Relaxed structures: Hf4Pt4TlInSb2

In Hf4Pt4TlInSb2, every Pt atom was replaced by Ni or Pd. Each began in the structure of Hf4Pt4TlInSb2, and the atoms and the lattice relaxed within its symmetry.

Hf4Pt4TlInSb2 (I-4), relaxed in r2SCAN (VASP):
{"group": "I-4", "cell": {"a": 6.345, "c": 12.73}, "sites": [["Hf", "4e", 0, 0, 0.2449], ["Hf", "4f", 0, 0.5, 0.0056], ["In", "2a", 0, 0, 0], ["Pt", "8g", 0.2403, 0.7461, 0.6236], ["Sb", "2b", 0, 0, 0.5], ["Sb", "2d", 0, 0.5, 0.75], ["Tl", "2c", 0, 0.5, 0.25]]}

Hf4Ni4TlInSb2 (I-4), relaxed in PBEsol (VASP):
{"group": "I-4", "cell": {"a": 6.036, "c": 12.096}, "sites": [["Hf", "4e", 0, 0, 0.2455], ["Hf", "4f", 0, 0.5, 0.0044], ["In", "2a", 0, 0, 0], ["Ni", "8g", 0.2371, 0.7473, 0.624], ["Sb", "2b", 0, 0, 0.5], ["Sb", "2d", 0, 0.5, 0.75], ["Tl", "2c", 0, 0.5, 0.25]]}

Hf4Pd4TlInSb2 (I-4), relaxed in PBEsol (VASP):
{"group": "I-4", "cell": {"a": 6.278, "c": 12.608}, "sites": [["Hf", "4e", 0, 0, 0.245], ["Hf", "4f", 0, 0.5, 0.0055], ["In", "2a", 0, 0, 0], ["Pd", "8g", 0.2396, 0.7469, 0.6238], ["Sb", "2b", 0, 0, 0.5], ["Sb", "2d", 0, 0.5, 0.75], ["Tl", "2c", 0, 0.5, 0.25]]}

Hf4Ni4TlInSb2 (I-4), held on the lattice of Hf4Pt4TlInSb2, relaxed in r2SCAN (VASP):
{"group": "I-4", "cell": {"a": 6.345, "c": 12.73}, "sites": [["Hf", "4e", 0, 0, 0.2446], ["Hf", "4f", 0, 0.5, 0.0048], ["In", "2a", 0, 0, 0], ["Ni", "8g", 0.2371, 0.7464, 0.6238], ["Sb", "2b", 0, 0, 0.5], ["Sb", "2d", 0, 0.5, 0.75], ["Tl", "2c", 0, 0.5, 0.25]]}

Hf4Ni4TlInSb2 (I-4), held on the lattice of Hf4Pt4TlInSb2, relaxed in PBEsol (VASP):
{"group": "I-4", "cell": {"a": 6.309, "c": 12.657}, "sites": [["Hf", "4e", 0, 0, 0.245], ["Hf", "4f", 0, 0.5, 0.0045], ["In", "2a", 0, 0, 0], ["Ni", "8g", 0.237, 0.7466, 0.6239], ["Sb", "2b", 0, 0, 0.5], ["Sb", "2d", 0, 0.5, 0.75], ["Tl", "2c", 0, 0.5, 0.25]]}
